Computed properties of Ba3TaO6 (C2/m)

The starting structure is a calculated one from the Alexandria database (agm002229709).

How was it computed?
Structure relaxed by r2SCAN in the program VASP. Relaxed separately: PBEsol (VASP) and the machine-learned potential MACE-MPA-0.

Computing times, on virtual CPUs of a shared Intel Xeon server
Method | k-points | One run
r2SCAN (VASP) | 7×7×6 | not given
r2SCAN (GPAW) | 7×7×6 | 9.5 min on 8 CPUs
PBEsol (VASP) | 7×7×6 | not given
TM (VASP) | 7×7×6 | not given
TPSS (VASP) | 7×7×6 | not given
MACE-MPA-0 | n/a | under 1 s on 1 CPU
One run is the wall time to compute the 10-atom cell from scratch, at fixed geometry with those k-points, plus any analysis of its bands, orbitals and charges, which differs between methods.

A machine-learned potential finds that this structure, once disturbed, distorts and gains at least 16 meV per atom. The density of states is a broadened average over interpolated bands, and can be 20% or more from the value at the Fermi level itself.

What does the calculation predict?
Method | Formation energy (eV/atom) | Volume per atom (Å³) | Bulk modulus (GPa) | Density of states at E_F (states/eV per atom)
r2SCAN | −2.950 | 17.47 | n/a | 1.11
PBEsol | −2.782 | 17.01 | n/a | 1.12
MACE-MPA-0 | −2.827 | 18.10 | 74 | n/a

It has no band gap in r2SCAN, and the states at the Fermi level are mainly O p. The hybrid HSE06 in the program VASP has no result, as it failed a test of convergence.

What is known of its stability?
At 0 K, MACE-MPA-0 finds it unstable, with imaginary vibration at the zone centre (down to 58i cm⁻¹).

Where are the atoms?
The crystal is monoclinic (C2/m). Its primitive cell in extended XYZ format, in Å:
10
Lattice="5.3227 -3.0818 -0.0082 5.3227 3.0818 -0.0082 -3.4617 0 5.3298" pbc="T T T"
O 2.464 0 0.996
O 4.72 0 4.317
O 4.779 -1.4 1.875
O 2.405 1.4 3.438
O 2.405 -1.4 3.438
O 4.779 1.4 1.875
Ba 0 0 0
Ba 0.072 0 3.856
Ba 7.112 0 1.457
Ta 3.592 0 2.657